Relaxed structures: Ru2GaB

In Ru2GaB, one Ga atom in 8 was replaced by Si or Zn. All runs used one cell of 32 atoms, in which the atoms and the lattice relaxed.

Ru2GaB (P21/m), relaxed in r2SCAN:
{"group": "P2_1/m", "cell": {"a": 2.952, "b": 5.954, "c": 5.574, "beta": 105.33}, "sites": [["B", "2e", 0.2868, 0.75, 0.5732], ["Ga", "2e", 0.4938, 0.25, 0.9877], ["Ru", "4f", 0.1427, 0.0031, 0.2851]]}

Ru2GaB (P21/m), relaxed in PBEsol:
{"group": "P2_1/m", "cell": {"a": 2.934, "b": 5.948, "c": 5.551, "beta": 105.3}, "sites": [["B", "2e", 0.2863, 0.75, 0.5723], ["Ga", "2e", 0.4931, 0.25, 0.9863], ["Ru", "4f", 0.1427, 0.0036, 0.2851]]}

Ru2GaB (P21/m), relaxed in HSE06:
{"group": "P2_1/m", "cell": {"a": 2.934, "b": 5.935, "c": 5.559, "beta": 105.28}, "sites": [["B", "2e", 0.2861, 0.75, 0.5718], ["Ga", "2e", 0.4928, 0.25, 0.9856], ["Ru", "4f", 0.1431, 0.0034, 0.2861]]}

Si substituting for Ga in Ru2GaB (P21/m), 1 in 8, relaxed in r2SCAN:
32
Lattice="-4.4312 -5.3618 0 -1.478 5.3625 -5.9283 1.478 -5.3625 -5.9283" pbc="T T T"
B -2.953 -3.081 -10.375
Ga -1.501 -0.066 -10.375
Ru -4.419 -3.872 -8.926
Ru -1.483 -3.858 -8.928
Ru -2.956 -1.531 -8.868
Ru 0.028 -1.501 -8.898
B -2.952 -7.658 -7.411
Ga -2.952 -5.296 -7.396
Ga -0.001 -5.304 -7.409
B -4.43 -2.295 -7.41
B -1.479 -2.284 -7.416
Ga -1.479 0.058 -7.411
Ru -1.478 -6.894 -5.952
Ru 0.005 -1.534 -5.954
Ru -2.941 -9.235 -5.894
Ru -4.431 -3.837 -5.912
Ru -1.484 -3.825 -5.914
Ru -2.985 -1.493 -5.921
Ru -2.961 1.504 -5.893
Ru -1.45 3.862 -5.922
Ga -2.954 -5.43 -4.446
B -2.959 -3.072 -4.446
B 0 -3.077 -4.446
Ga -1.454 -0.066 -4.446
Si -4.432 -0.024 -4.446
B -1.472 2.289 -4.446
Ru -4.431 -3.837 -2.98
Ru -1.484 -3.825 -2.979
Ru -2.985 -1.493 -2.971
Ru 0.005 -1.534 -2.938
Ga -2.952 -5.296 -1.497
B -1.479 -2.284 -1.477

Si substituting for Ga in Ru2GaB (P21/m), 1 in 8, relaxed in PBEsol:
32
Lattice="-4.4046 -5.341 0 -1.469 5.3417 -5.923 1.469 -5.3417 -5.923" pbc="T T T"
B -2.935 -3.063 -10.365
Ga -1.493 -0.073 -10.365
Ru -4.393 -3.855 -8.92
Ru -1.473 -3.841 -8.922
Ru -2.938 -1.526 -8.857
Ru 0.026 -1.496 -8.887
B -2.934 -7.634 -7.404
Ga -2.934 -5.268 -7.389
Ga -0.002 -5.276 -7.403
B -4.403 -2.292 -7.403
B -1.47 -2.28 -7.409
Ga -1.471 0.066 -7.405
Ru 0.005 -1.528 -5.952
Ru -2.924 -9.197 -5.887
Ru -1.469 -6.867 -5.95
Ru -4.404 -3.821 -5.904
Ru -1.475 -3.809 -5.905
Ru -2.966 -1.488 -5.919
Ru -2.942 1.5 -5.886
Ru -1.443 3.846 -5.92
Ga -2.936 -5.416 -4.442
B -2.941 -3.056 -4.442
B 0 -3.061 -4.442
Ga -1.445 -0.073 -4.442
Si -4.405 -0.036 -4.442
B -1.463 2.285 -4.442
Ru -4.404 -3.821 -2.981
Ru -1.475 -3.809 -2.979
Ru -2.966 -1.488 -2.965
Ru 0.005 -1.528 -2.933
Ga -2.934 -5.268 -1.495
B -1.471 -2.28 -1.475

Si substituting for Ga in Ru2GaB (P21/m), 1 in 8, relaxed in HSE06:
32
Lattice="-4.4061 -5.3436 0 -1.4688 5.3437 -5.9105 1.4688 -5.3437 -5.9105" pbc="T T T"
B -2.937 -3.064 -10.343
Ga -1.493 -0.08 -10.343
Ru -4.397 -3.855 -8.904
Ru -1.474 -3.843 -8.906
Ru 0.033 -1.499 -8.872
Ru -2.94 -1.528 -8.839
B -2.936 -7.639 -7.387
Ga -2.935 -5.265 -7.375
Ga -0.002 -5.274 -7.385
B -4.405 -2.295 -7.389
B -1.47 -2.284 -7.397
Ga -1.471 0.07 -7.391
Ru -2.928 -9.198 -5.872
Ru -1.471 -6.871 -5.937
Ru -4.403 -3.818 -5.893
Ru -1.477 -3.804 -5.895
Ru -2.967 -1.496 -5.904
Ru 0.001 -1.533 -5.939
Ru -2.943 1.501 -5.87
Ru -1.436 3.845 -5.905
Ga -2.937 -5.426 -4.433
B -2.942 -3.056 -4.433
B -0.003 -3.06 -4.433
Ga -1.445 -0.076 -4.433
Si -4.407 -0.04 -4.433
B -1.462 2.287 -4.433
Ru -4.403 -3.818 -2.973
Ru -1.477 -3.804 -2.971
Ru -2.967 -1.496 -2.961
Ru 0.001 -1.533 -2.926
Ga -2.935 -5.265 -1.491
B -1.47 -2.284 -1.469

Zn substituting for Ga in Ru2GaB (P21/m), 1 in 8, relaxed in r2SCAN:
32
Lattice="-4.4116 -5.3845 0 -1.4707 5.3846 -5.9615 1.4707 -5.3846 -5.9615" pbc="T T T"
B -2.941 -3.102 -10.433
Ga -1.443 -0.065 -10.433
Ru -4.413 -3.83 -8.957
Ru -1.471 -3.836 -8.955
Ru -0.005 -1.551 -8.92
Ru -2.941 -1.536 -8.93
B -2.942 -7.681 -7.451
Ga -2.941 -5.321 -7.474
Ga 0 -5.319 -7.451
B -4.413 -2.296 -7.453
B -1.47 -2.298 -7.451
Ga -1.47 0.066 -7.452
Ru -1.47 -6.921 -5.974
Ru -2.934 -1.553 -5.984
Ru -0.001 -1.534 -5.975
Ru -1.476 3.833 -5.984
Ru -2.943 -9.215 -5.947
Ru -1.468 -3.852 -5.944
Ru -4.412 -3.847 -5.944
Ru -2.942 1.549 -5.948
Ga -2.94 -5.448 -4.471
B -2.942 -3.082 -4.471
B 0 -3.084 -4.471
Zn -4.412 -0.061 -4.471
Ga -1.499 -0.065 -4.471
B -1.471 2.301 -4.471
Ru -1.468 -3.852 -2.998
Ru -4.412 -3.847 -2.998
Ru -2.934 -1.553 -2.958
Ru -0.001 -1.534 -2.968
Ga -2.941 -5.321 -1.469
B -1.47 -2.298 -1.491

Zn substituting for Ga in Ru2GaB (P21/m), 1 in 8, relaxed in PBEsol:
32
Lattice="-4.3849 -5.3611 0 -1.4619 5.3614 -5.9556 1.4619 -5.3613 -5.9556" pbc="T T T"
B -2.923 -3.085 -10.422
Ga -1.434 -0.072 -10.422
Ru -4.387 -3.815 -8.951
Ru -1.462 -3.82 -8.95
Ru -2.923 -1.529 -8.918
Ru -0.003 -1.544 -8.908
Ga -2.923 -5.291 -7.466
B -2.924 -7.653 -7.443
Ga 0 -5.289 -7.444
B -4.386 -2.291 -7.445
B -1.461 -2.293 -7.444
Ga -1.462 0.072 -7.445
Ru -1.461 -6.891 -5.971
Ru -2.918 -1.546 -5.98
Ru -0.001 -1.527 -5.972
Ru -1.465 3.818 -5.981
Ru -2.925 -9.176 -5.938
Ru -4.385 -3.831 -5.935
Ru -1.459 -3.835 -5.935
Ru -2.924 1.541 -5.939
Ga -2.922 -5.432 -4.467
B -2.923 -3.065 -4.467
B 0 -3.065 -4.467
Zn -4.385 -0.064 -4.467
Ga -1.49 -0.073 -4.467
B -1.462 2.296 -4.467
Ru -4.385 -3.831 -2.998
Ru -1.459 -3.835 -2.998
Ru -2.918 -1.546 -2.953
Ru -0.001 -1.527 -2.961
Ga -2.923 -5.291 -1.468
B -1.461 -2.293 -1.49

Zn substituting for Ga in Ru2GaB (P21/m), 1 in 8, relaxed in HSE06:
32
Lattice="-4.3809 -5.3745 0 -1.4626 5.3764 -5.9441 1.4626 -5.3764 -5.9441" pbc="T T T"
B -2.919 -3.086 -10.402
Ga -1.432 -0.077 -10.402
Ru -4.384 -3.814 -8.932
Ru -1.459 -3.821 -8.93
Ru -0.006 -1.558 -8.889
Ru -2.92 -1.541 -8.902
Ga -2.921 -5.3 -7.451
B -2.921 -7.675 -7.429
Ga 0.002 -5.299 -7.43
B -4.384 -2.299 -7.432
B -1.46 -2.303 -7.429
Ga -1.461 0.077 -7.431
Ru -1.457 -6.917 -5.959
Ru -2.913 -1.559 -5.971
Ru 0 -1.539 -5.959
Ru -1.469 3.819 -5.971
Ru -2.922 -9.19 -5.929
Ru -4.383 -3.831 -5.925
Ru -1.457 -3.838 -5.924
Ru -2.922 1.556 -5.931
Ga -2.919 -5.449 -4.458
B -2.921 -3.068 -4.458
B 0.003 -3.071 -4.458
Zn -4.383 -0.071 -4.458
Ga -1.491 -0.077 -4.458
B -1.461 2.307 -4.458
Ru -4.383 -3.831 -2.991
Ru -1.457 -3.838 -2.992
Ru 0 -1.539 -2.958
Ru -2.913 -1.559 -2.945
Ga -2.921 -5.3 -1.465
B -1.46 -2.303 -1.487
